Relaxed structures: Ta5Nb5W2

In Ta5Nb5W2, one Ta atom in 15 (next to 6 Nb, 6 Ta and 2 W) was replaced by V or Zr. All runs used one cell of 36 atoms, in which the atoms and the lattice relaxed.

Ta5Nb5W2 (C2/m), relaxed in r2SCAN:
{"group": "C2/m", "cell": {"a": 9.842, "b": 4.624, "c": 9.822, "beta": 109.21}, "sites": [["Nb", "2d", 0, 0.5, 0.5], ["Nb", "4i", 0.0785, 0.5, 0.2496], ["Nb", "4i", 0.1721, 0.5, 0.0056], ["Ta", "2a", 0, 0, 0], ["Ta", "4i", 0.1621, 0, 0.5035], ["Ta", "4i", 0.2456, 0.5, 0.7459], ["W", "4i", 0.0823, 0, 0.7509]]}

Ta5Nb5W2 (C2/m), relaxed in PBEsol:
{"group": "C2/m", "cell": {"a": 9.768, "b": 4.58, "c": 9.769, "beta": 109.35}, "sites": [["Nb", "2d", 0, 0.5, 0.5], ["Nb", "4i", 0.0794, 0.5, 0.2496], ["Nb", "4i", 0.171, 0.5, 0.0047], ["Ta", "2a", 0, 0, 0], ["Ta", "4i", 0.1626, 0, 0.5029], ["Ta", "4i", 0.2462, 0.5, 0.7466], ["W", "4i", 0.0822, 0, 0.751]]}

Ta5Nb5W2 (C2/m), relaxed in HSE06:
{"group": "C2/m", "cell": {"a": 9.83, "b": 4.625, "c": 9.803, "beta": 109.3}, "sites": [["Nb", "2d", 0, 0.5, 0.5], ["Nb", "4i", 0.0773, 0.5, 0.2495], ["Nb", "4i", 0.1733, 0.5, 0.0068], ["Ta", "2a", 0, 0, 0], ["Ta", "4i", 0.1613, 0, 0.5043], ["Ta", "4i", 0.2445, 0.5, 0.7453], ["W", "4i", 0.0823, 0, 0.7515]]}

Ta5Nb5W2 (C2/m), relaxed in HISS:
{"group": "C2/m", "cell": {"a": 9.835, "b": 4.645, "c": 9.775, "beta": 109.44}, "sites": [["Nb", "2d", 0, 0.5, 0.5], ["Nb", "4i", 0.0765, 0.5, 0.2487], ["Nb", "4i", 0.1743, 0.5, 0.0074], ["Ta", "2a", 0, 0, 0], ["Ta", "4i", 0.1611, 0, 0.5048], ["Ta", "4i", 0.2438, 0.5, 0.7449], ["W", "4i", 0.0822, 0, 0.7518]]}

V substituting for Ta (next to 6 Nb, 6 Ta and 2 W) in Ta5Nb5W2 (C2/m), 1 in 15, relaxed in r2SCAN:
36
Lattice="-4.9066 -6.9163 -0.0195 -4.9066 6.9163 -0.0195 3.248 0 -9.2483" pbc="T T T"
Ta -6.563 0 -9.281
Nb -4.897 -2.3 -9.23
Nb 0.01 0 -9.212
Nb -4.897 2.3 -9.23
W -3.277 -2.307 -6.962
Nb -1.701 0 -6.956
W -3.277 2.307 -6.962
Nb -1.697 -4.616 -6.946
Ta 0.015 -2.305 -6.9
Ta -4.928 0 -6.888
W 1.657 0 -6.921
Ta 0.015 2.305 -6.9
Nb -1.697 4.616 -6.946
Ta -4.882 -2.28 -4.686
Ta 0.06 0 -4.662
Ta -4.882 2.28 -4.686
Nb -3.25 -4.644 -4.644
Ta -1.703 -2.31 -4.604
V -6.629 0 -4.619
Nb -3.29 0 -4.644
Ta -1.703 2.31 -4.604
Nb -3.25 4.644 -4.644
Ta -6.575 -2.297 -2.387
W -8.172 0 -2.37
Nb -4.889 0 -2.37
Ta -1.674 0 -2.36
Ta -6.575 2.297 -2.387
Nb -4.862 -4.612 -2.337
W -3.295 -2.307 -2.329
W -3.295 2.307 -2.329
Nb -4.862 4.612 -2.337
Nb -1.671 -2.301 -0.051
Nb -6.582 0 -0.083
Nb -1.671 2.301 -0.051
Ta -4.907 -2.301 -0.025
Ta -4.907 2.301 -0.025

V substituting for Ta (next to 6 Nb, 6 Ta and 2 W) in Ta5Nb5W2 (C2/m), 1 in 15, relaxed in PBEsol:
36
Lattice="-4.8711 -6.8522 -0.0114 -4.8711 6.8522 -0.0114 3.2397 0 -9.1957" pbc="T T T"
Nb -4.854 -2.278 -9.172
Ta -6.501 0 -9.214
Nb 0.017 0 -9.162
Nb -4.854 2.278 -9.172
Nb -1.666 -4.575 -6.898
W -3.241 -2.286 -6.914
Ta 0.022 -2.284 -6.863
Nb -1.668 0 -6.907
W 1.655 0 -6.881
W -3.241 2.286 -6.914
Ta 0.022 2.284 -6.863
Nb -1.666 4.575 -6.898
Ta -4.881 0 -6.845
Nb -3.221 -4.601 -4.61
Ta -4.843 -2.26 -4.642
Ta -1.676 -2.288 -4.578
V -6.566 0 -4.588
Nb -3.26 0 -4.61
Ta 0.062 0 -4.627
Ta -4.843 2.26 -4.642
Ta -1.676 2.288 -4.578
Nb -3.221 4.601 -4.61
Ta -6.521 -2.275 -2.357
Ta -6.521 2.275 -2.357
Nb -4.832 -4.569 -2.314
W -3.267 -2.286 -2.307
W -8.111 0 -2.34
Nb -4.859 0 -2.345
Ta -1.655 0 -2.338
W -3.267 2.286 -2.307
Nb -4.832 4.569 -2.314
Nb -6.526 0 -0.062
Ta -4.872 -2.281 -0.017
Nb -1.651 -2.28 -0.04
Ta -4.872 2.281 -0.017
Nb -1.651 2.28 -0.04

V substituting for Ta (next to 6 Nb, 6 Ta and 2 W) in Ta5Nb5W2 (C2/m), 1 in 15, relaxed in HSE06:
36
Lattice="-4.9005 -6.9158 -0.0244 -4.9005 6.9158 -0.0244 3.2348 0 -9.2254" pbc="T T T"
Ta -6.566 0 -9.265
Nb -4.893 -2.298 -9.208
Nb 0.009 0 -9.186
Nb -4.893 2.298 -9.208
W -3.28 -2.308 -6.954
W -3.28 2.308 -6.954
Nb -1.712 -4.614 -6.935
Ta 0.015 -2.302 -6.88
Ta -4.931 0 -6.864
Nb -1.717 0 -6.947
W 1.654 0 -6.905
Ta 0.015 2.302 -6.88
Nb -1.712 4.614 -6.935
Ta -4.877 -2.273 -4.687
Ta 0.065 0 -4.662
Ta -4.877 2.273 -4.687
Nb -3.241 -4.649 -4.638
Ta -1.715 -2.31 -4.589
V -6.639 0 -4.603
Nb -3.288 0 -4.636
Ta -1.715 2.31 -4.589
Nb -3.241 4.649 -4.638
Ta -6.574 -2.297 -2.391
W -8.155 0 -2.38
Nb -4.878 0 -2.375
Ta -1.683 0 -2.358
Ta -6.574 2.297 -2.391
Nb -4.847 -4.612 -2.337
W -3.295 -2.307 -2.323
W -3.295 2.307 -2.323
Nb -4.847 4.612 -2.337
Nb -1.679 -2.3 -0.06
Nb -6.584 0 -0.1
Nb -1.679 2.3 -0.06
Ta -4.901 -2.299 -0.031
Ta -4.901 2.299 -0.031

Zr substituting for Ta (next to 6 Nb, 6 Ta and 2 W) in Ta5Nb5W2 (C2/m), 1 in 15, relaxed in r2SCAN:
36
Lattice="-4.9334 -6.9525 -0.0134 -4.9334 6.9525 -0.0134 3.2775 0 -9.2773" pbc="T T T"
Ta -1.654 -2.32 -9.285
Ta -1.654 2.32 -9.285
Nb -4.909 -2.319 -9.246
Nb 0.023 0 -9.23
Nb -4.909 2.319 -9.246
Nb -1.701 -4.629 -6.99
W -3.28 -2.318 -6.986
Ta -4.877 0 -6.971
Nb -1.699 0 -6.974
W 1.613 0 -7.01
W -3.28 2.318 -6.986
Nb -1.701 4.629 -6.99
Ta 0.023 -2.319 -6.933
Ta 0.023 2.319 -6.933
Nb -3.319 -4.617 -4.65
Ta -4.853 -2.35 -4.69
Nb -3.287 0 -4.651
Ta 0.033 0 -4.679
Ta -4.853 2.35 -4.69
Nb -3.319 4.617 -4.65
Ta -1.704 -2.321 -4.616
Zr -6.642 0 -4.622
Ta -1.704 2.321 -4.616
Ta -6.612 -2.331 -2.363
Ta -1.678 0 -2.365
Ta -6.612 2.331 -2.363
Nb -4.892 -4.636 -2.328
W -3.303 -2.319 -2.316
W -8.28 0 -2.296
Nb -4.865 0 -2.293
W -3.303 2.319 -2.316
Nb -4.892 4.636 -2.328
Nb -1.678 -2.321 -0.066
Nb -6.607 0 -0.067
Nb -1.678 2.321 -0.066
Ta -0.002 0 -0.003

Zr substituting for Ta (next to 6 Nb, 6 Ta and 2 W) in Ta5Nb5W2 (C2/m), 1 in 15, relaxed in PBEsol:
36
Lattice="-4.8978 -6.882 -0.0029 -4.8978 6.882 -0.0029 3.2735 0 -9.2235" pbc="T T T"
Nb -4.861 -2.296 -9.184
Ta -1.623 -2.296 -9.221
Nb 0.034 0 -9.18
Nb -4.861 2.296 -9.184
Ta -1.623 2.296 -9.221
W 1.623 0 -6.964
Nb -1.666 -4.582 -6.937
W -3.243 -2.294 -6.934
Ta 0.034 -2.295 -6.892
Ta -4.838 0 -6.915
Nb -1.665 0 -6.927
W -3.243 2.294 -6.934
Ta 0.034 2.295 -6.892
Nb -1.666 4.582 -6.937
Nb -3.283 -4.571 -4.612
Ta -4.818 -2.322 -4.643
Ta -1.677 -2.298 -4.589
Zr -6.579 0 -4.583
Nb -3.251 0 -4.614
Ta 0.04 0 -4.643
Ta -4.818 2.322 -4.643
Ta -1.677 2.298 -4.589
Nb -3.283 4.571 -4.612
Nb -4.86 -4.588 -2.303
Ta -6.555 -2.305 -2.33
W -3.276 -2.294 -2.294
W -8.209 0 -2.265
Nb -4.837 0 -2.275
Ta -1.656 0 -2.339
Ta -6.555 2.305 -2.33
W -3.276 2.294 -2.294
Nb -4.86 4.588 -2.303
Nb -1.658 -2.297 -0.052
Nb -1.658 2.297 -0.052
Nb -6.554 0 -0.046
Ta -0.002 0 0

Zr substituting for Ta (next to 6 Nb, 6 Ta and 2 W) in Ta5Nb5W2 (C2/m), 1 in 15, relaxed in HSE06:
36
Lattice="-4.9273 -6.9567 -0.011 -4.9273 6.9567 -0.011 3.2779 0 -9.2531" pbc="T T T"
Ta -1.647 -2.322 -9.257
Ta -1.647 2.322 -9.257
Nb -4.892 -2.321 -9.208
Nb 0.036 0 -9.19
Nb -4.892 2.321 -9.208
Nb -1.707 -4.63 -6.975
W -3.272 -2.319 -6.97
Nb -1.706 0 -6.952
W 1.614 0 -6.997
W -3.272 2.319 -6.97
Nb -1.707 4.63 -6.975
Ta 0.034 -2.319 -6.908
Ta -4.853 0 -6.947
Ta 0.034 2.319 -6.908
Ta -4.834 -2.354 -4.682
Ta 0.044 0 -4.673
Ta -4.834 2.354 -4.682
Nb -3.315 -4.62 -4.636
Ta -1.709 -2.322 -4.596
Zr -6.64 0 -4.601
Nb -3.285 0 -4.636
Ta -1.709 2.322 -4.596
Nb -3.315 4.62 -4.636
Ta -6.614 -2.336 -2.356
Ta -1.683 0 -2.364
Ta -6.614 2.336 -2.356
Nb -4.874 -4.64 -2.319
W -3.298 -2.32 -2.302
W -8.272 0 -2.283
Nb -4.845 0 -2.275
W -3.298 2.32 -2.302
Nb -4.874 4.64 -2.319
Nb -1.683 -2.324 -0.077
Nb -6.606 0 -0.073
Nb -1.683 2.324 -0.077
Ta 0 0 -0.005

Zr substituting for Ta (next to 6 Nb, 6 Ta and 2 W) in Ta5Nb5W2 (C2/m), 1 in 15, relaxed in HISS:
36
Lattice="-4.9295 -6.9842 -0.0041 -4.9295 6.9842 -0.0041 3.2923 0 -9.2312" pbc="T T T"
Nb -4.871 -2.329 -9.171
Ta -1.634 -2.332 -9.227
Nb 0.055 0 -9.158
Nb -4.871 2.329 -9.171
Ta -1.634 2.332 -9.227
Nb -1.706 -4.647 -6.959
W 1.625 0 -6.982
Nb -1.706 4.647 -6.959
W -3.262 -2.328 -6.948
Ta 0.05 -2.329 -6.883
Ta -4.836 0 -6.921
Nb -1.707 0 -6.938
W -3.262 2.328 -6.948
Ta 0.05 2.329 -6.883
Ta -4.828 -2.366 -4.669
Ta 0.05 0 -4.662
Ta -4.828 2.366 -4.669
Nb -3.31 -4.643 -4.615
Ta -1.709 -2.332 -4.578
Zr -6.637 0 -4.577
Nb -3.285 0 -4.617
Ta -1.709 2.332 -4.578
Nb -3.31 4.643 -4.615
Ta -1.684 0 -2.358
Nb -4.867 -4.66 -2.301
Ta -6.618 -2.35 -2.34
W -3.296 -2.33 -2.289
W -8.277 0 -2.261
Nb -4.836 0 -2.254
W -3.296 2.33 -2.289
Ta -6.618 2.35 -2.34
Nb -4.867 4.66 -2.301
Nb -1.691 -2.334 -0.08
Nb -6.612 0 -0.074
Nb -1.691 2.334 -0.08
Ta 0 0 0.001
